Crystal record: Li2HgSiS2Se2 (Fmm2)

Li2HgSiS2Se2 was built from Ag2HgSiS2Se2 (Fmm2) by replacing Ag by Li.

Method
The geometry is from r2SCAN (our DFT code, 500 eV cutoff) under symmetry constraints. Values from the hybrid HSE06 (VASP), PBEsol (our DFT code) and the hybrid HISS+SOC (our DFT code) follow a separate relaxation.

Computing times, on virtual CPUs of a shared AMD EPYC server
Method | k-points | One run
r2SCAN (our DFT code) | 5×5×5 | 63 s on 1 CPU
r2SCAN (VASP) | 5×5×5 | not given
PBEsol (our DFT code) | 5×5×5 | 33 s on 1 CPU
mTASK (VASP) | 5×5×5 | not given
r2SCAN+SOC (our DFT code) | 5×5×5 | 1.9 min on 1 CPU
HSE06 (VASP) | 3×3×3 | not given
HISS+SOC (our DFT code) | 3×3×3 | 5.5 min on 2 CPUs
One run is the wall time to compute the 8-atom cell from scratch, at fixed geometry with those k-points, plus any analysis of its bands, orbitals and charges, which differs between methods. Semilocal runs correct the energies, forces and stresses of HSE06 (VASP) and HISS+SOC (our DFT code) for a coarse k-mesh, and a single run's time leaves them out.

The formation energy's elemental references include the S8 molecule. HISS is a doubly range-separated hybrid on PBE, with exact exchange only at middle range. The HSE06 k-mesh is coarse, which can put its gap about 0.1 eV off.

Structure
The crystal is orthorhombic (Fmm2). Its primitive cell in POSCAR format:
Li2HgSiS2Se2
1.0
0 4.0311 5.5998
3.9505 0 5.5998
3.9505 4.0311 0
Si S Se Li Hg
1 2 2 2 1
Direct
0.2704 0.2704 0.7296
0.6001 0.1691 0.3999
0.1691 0.6001 0.8309
0.3556 0.9226 0.0774
0.9226 0.3556 0.6444
0.5009 0.5009 0.9991
0.0009 0.0009 0.4991
0.7565 0.7565 0.2435

Li has 2 S at 2.42 and 2 Se at 2.52 Å; Si has 2 S at 2.13 and 2 Se at 2.28 Å; Hg has 2 S at 2.67 and 2 Se at 2.64 Å.

Stability
At 0 K, r2SCAN finds no imaginary vibration at the zone centre.

Properties
Property | r2SCAN | HSE06 | PBEsol | HISS+SOC
Band gap (eV) | 1.64 | 2.30 | 1.27 | 2.79
Formation energy (eV/atom) | −0.920 | −0.888 | −0.797 | n/a
Volume per atom (Å³) | 22.29 | 22.26 | 21.83 | 21.88
Mean static permittivity | n/a | n/a | 11.3 | n/a
Bulk modulus (GPa) | n/a | n/a | 40 | n/a
Harmonic-mean electron mass (m_e) | 0.222 | 0.222 | 0.200 | 0.233
Mean electronic permittivity | n/a | n/a | 6.33 | n/a
Shear modulus (GPa) | n/a | n/a | 16 | n/a

In r2SCAN the gap is indirect; the valence edge is mainly Se p.